Ti3Mo2Cu (P4/mmm)

Ti3Mo2Cu was derived from Ti3Mo2Al (P4/mmm) by replacing Al by Cu.

Our DFT code relaxed the cell in r2SCAN, with our DFT code's soft PAW datasets, plane waves to 500 eV, Gaussian smearing of 0.1 eV. A copy was also relaxed with the hybrid HSE06 (our DFT code).

Computing times, on virtual CPUs of a shared AMD EPYC server
Method | k-points | One run
r2SCAN (our DFT code) | 12×12×4 | 37 s on 1 CPU
TPSS (VASP) | 12×12×4 | not given
OFR2 (VASP) | 12×12×4 | not given
HSE06 (our DFT code) | 10×10×3 | 43 s on 4 CPUs
One run is the wall time to compute the 6-atom cell from scratch, at fixed geometry with those k-points, plus any analysis of its bands, orbitals and charges, which differs between methods.

The plasma energy is the unscreened one, from the bands' slopes on the Fermi surface, which was sampled on a fine grid of its own, and not on the k-mesh. It is not the plasmon's energy, which is shifted by transitions between bands. Among metals that have been measured, Drude fits to optical data mostly come within 10% of such values for simple and noble metals. They are up to about 40% lower for transition metals and their compounds, and lower still for strongly correlated ones. The mean over directions is a root mean square. The resistivity is only the part that phonons cause in a perfect, ordered crystal, by the Boltzmann equation with harmonic phonons and no thermal expansion. In tests, half of 74 compounds measured 1.1 to 2 times r2SCAN's value, or 1.2 to 2.1 times PBEsol's, in part from their defects. A quarter measured more, carbides often several times as much, and a few about a third less than was computed. With a mean free path under about 3 nm a real metal's resistivity begins to saturate. That is left out, and may be why PBEsol puts titanium's and vanadium's about 25% high. Vanadium's is 60% high in r2SCAN, which makes its coupling too strong. The mean over directions is the inverse of the mean conductivity, and is near a polycrystal's value. HSE06 tends to make a metal's bands too wide and its moments too large, so a GGA is often nearer to measurement.

{"space_group": "P4/mmm (No. 123)", "abc_angstrom": [3.176, 3.176, 9.114], "angles": [90, 90, 90], "sites": [["Cu", "1d", 0.5, 0.5, 0.5], ["Ti", "1a", 0, 0, 0], ["Ti", "2g", 0, 0, 0.331], ["Mo", "2h", 0.5, 0.5, 0.1749]]}

Method | Formation energy (eV/atom) | Volume per atom (Å³) | Resistivity from phonons at 300 K (mean over directions), in μΩ cm | Drude plasma energy (mean over directions), in eV
r2SCAN | −0.095 | 15.32 | 40.5 | 5.03
HSE06 | −0.048 | 15.37 | n/a | n/a

It has no band gap in r2SCAN, and the states at the Fermi level are mainly Ti d and Mo d. It has none in HSE06 either.

At 0 K, r2SCAN finds no imaginary vibration in a supercell of 192 atoms, though HSE06 finds it unstable against strain.